Relaxed structures: Ag3TlTiS4

In Ag3TlTiS4, a fraction x of the Ag atoms was replaced by Au. Every composition used one cell of 9 atoms with 3 of these sites, and the atoms and the lattice relaxed.

Ag3TlTiS4 (P-43m), relaxed in r2SCAN (our DFT code):
{"group": "P-43m", "cell": {"a": 6.159}, "sites": [["Ag", "3c", 0, 0.5, 0.5], ["S", "4e", 0.2848, 0.2848, 0.2848], ["Ti", "1b", 0.5, 0.5, 0.5], ["Tl", "1a", 0, 0, 0]]}

Ag3TlTiS4 (P-43m), relaxed in vdW-DF-cx (VASP):
{"group": "P-43m", "cell": {"a": 6.076}, "sites": [["Ag", "3c", 0, 0.5, 0.5], ["S", "4e", 0.2817, 0.2817, 0.2817], ["Ti", "1b", 0.5, 0.5, 0.5], ["Tl", "1a", 0, 0, 0]]}

Ag3TlTiS4 (P-43m), relaxed in vdW-DF3-opt2 (Quantum ESPRESSO):
{"group": "P-43m", "cell": {"a": 6.116}, "sites": [["Ag", "3c", 0, 0.5, 0.5], ["S", "4e", 0.2827, 0.2827, 0.2827], ["Ti", "1b", 0.5, 0.5, 0.5], ["Tl", "1a", 0, 0, 0]]}

Ag2AuTlTiS4 (P-42m), relaxed in PBEsol (our DFT code):
{"group": "P-42m", "cell": {"a": 6.086, "c": 5.92}, "sites": [["Ag", "2f", 0, 0.5, 0.5], ["Au", "1d", 0.5, 0.5, 0], ["S", "4n", 0.2819, 0.2819, 0.7214], ["Ti", "1b", 0.5, 0.5, 0.5], ["Tl", "1a", 0, 0, 0]]}

Ag2AuTlTiS4 (P-42m), relaxed in vdW-DF-cx (VASP):
{"group": "P-42m", "cell": {"a": 6.117, "c": 5.937}, "sites": [["Ag", "2f", 0, 0.5, 0.5], ["Au", "1d", 0.5, 0.5, 0], ["S", "4n", 0.2817, 0.2817, 0.7211], ["Ti", "1b", 0.5, 0.5, 0.5], ["Tl", "1a", 0, 0, 0]]}

Ag2AuTlTiS4 (P-42m), relaxed in vdW-DF3-opt2 (Quantum ESPRESSO):
{"group": "P-42m", "cell": {"a": 6.157, "c": 5.974}, "sites": [["Ag", "2f", 0, 0.5, 0.5], ["Au", "1d", 0.5, 0.5, 0], ["S", "4n", 0.2826, 0.2826, 0.7201], ["Ti", "1b", 0.5, 0.5, 0.5], ["Tl", "1a", 0, 0, 0]]}

AgAu2TlTiS4 (P-42m), unstable to distortion according to a learned potential, relaxed in PBEsol (our DFT code):
{"group": "P-42m", "cell": {"a": 5.959, "c": 6.114}, "sites": [["Ag", "1d", 0.5, 0.5, 0], ["Au", "2f", 0, 0.5, 0.5], ["S", "4n", 0.2787, 0.2787, 0.2825], ["Ti", "1b", 0.5, 0.5, 0.5], ["Tl", "1a", 0, 0, 0]]}

AgAu2TlTiS4 (P-42m), unstable to distortion according to a learned potential, relaxed in vdW-DF-cx (VASP):
{"group": "P-42m", "cell": {"a": 5.981, "c": 6.147}, "sites": [["Ag", "1d", 0.5, 0.5, 0], ["Au", "2f", 0, 0.5, 0.5], ["S", "4n", 0.2788, 0.2788, 0.2821], ["Ti", "1b", 0.5, 0.5, 0.5], ["Tl", "1a", 0, 0, 0]]}

Au3TlTiS4 (P-43m), unstable to distortion according to a learned potential, relaxed in PBEsol (our DFT code):
{"group": "P-43m", "cell": {"a": 5.99}, "sites": [["Au", "3c", 0, 0.5, 0.5], ["S", "4e", 0.2793, 0.2793, 0.2793], ["Ti", "1b", 0.5, 0.5, 0.5], ["Tl", "1a", 0, 0, 0]]}

Au3TlTiS4 (P-43m), unstable to distortion according to a learned potential, relaxed in vdW-DF-cx (VASP):
{"group": "P-43m", "cell": {"a": 6.016}, "sites": [["Au", "3c", 0, 0.5, 0.5], ["S", "4e", 0.2792, 0.2792, 0.2792], ["Ti", "1b", 0.5, 0.5, 0.5], ["Tl", "1a", 0, 0, 0]]}

Au3TlTiS4 (P-43m), unstable to distortion according to a learned potential, relaxed in vdW-DF3-opt2 (Quantum ESPRESSO):
{"group": "P-43m", "cell": {"a": 6.054}, "sites": [["Au", "3c", 0, 0.5, 0.5], ["S", "4e", 0.28, 0.28, 0.28], ["Ti", "1b", 0.5, 0.5, 0.5], ["Tl", "1a", 0, 0, 0]]}
